Relaxed structures: Cd2InGaAl2O8

In Cd2InGaAl2O8, every Cd atom was replaced by Mg or Zn. Each began in the structure of Cd2InGaAl2O8, and the atoms and the lattice relaxed within its symmetry.

Cd2InGaAl2O8 (Pm), relaxed in PBE (VASP):
{"group": "Pm", "cell": {"a": 5.678, "b": 3.277, "c": 9.266, "beta": 101.41}, "sites": [["Al", "1a", 0.213, 0, 0.6513], ["Al", "1b", 0.7185, 0.5, 0.649], ["Cd", "1a", 0.7828, 0, 0.3295], ["Cd", "1b", 0.2744, 0.5, 0.3247], ["Ga", "1a", 0.9886, 0, 0.9717], ["In", "1b", 0.4895, 0.5, 0.9679], ["O", "1a", 0.1554, 0, 0.448], ["O", "1a", 0.2624, 0, 0.8633], ["O", "1a", 0.7148, 0, 0.0874], ["O", "1a", 0.8804, 0, 0.6502], ["O", "1b", 0.1785, 0.5, 0.0871], ["O", "1b", 0.3896, 0.5, 0.6647], ["O", "1b", 0.6446, 0.5, 0.4426], ["O", "1b", 0.8075, 0.5, 0.8626]]}

Zn2InGaAl2O8 (Pm), held on the lattice of Cd2InGaAl2O8, relaxed in PBE (VASP):
{"group": "Pm", "cell": {"a": 5.678, "b": 3.277, "c": 9.266, "beta": 101.41}, "sites": [["Al", "1a", 0.2112, 0, 0.6428], ["Al", "1b", 0.7152, 0.5, 0.6426], ["Ga", "1a", 0.9945, 0, 0.9852], ["In", "1b", 0.4953, 0.5, 0.9843], ["O", "1a", 0.1447, 0, 0.4247], ["O", "1a", 0.2666, 0, 0.8638], ["O", "1a", 0.7228, 0, 0.1066], ["O", "1a", 0.8768, 0, 0.6386], ["O", "1b", 0.186, 0.5, 0.1052], ["O", "1b", 0.3834, 0.5, 0.6481], ["O", "1b", 0.6383, 0.5, 0.4193], ["O", "1b", 0.804, 0.5, 0.8641], ["Zn", "1a", 0.7843, 0, 0.3396], ["Zn", "1b", 0.2769, 0.5, 0.335]]}
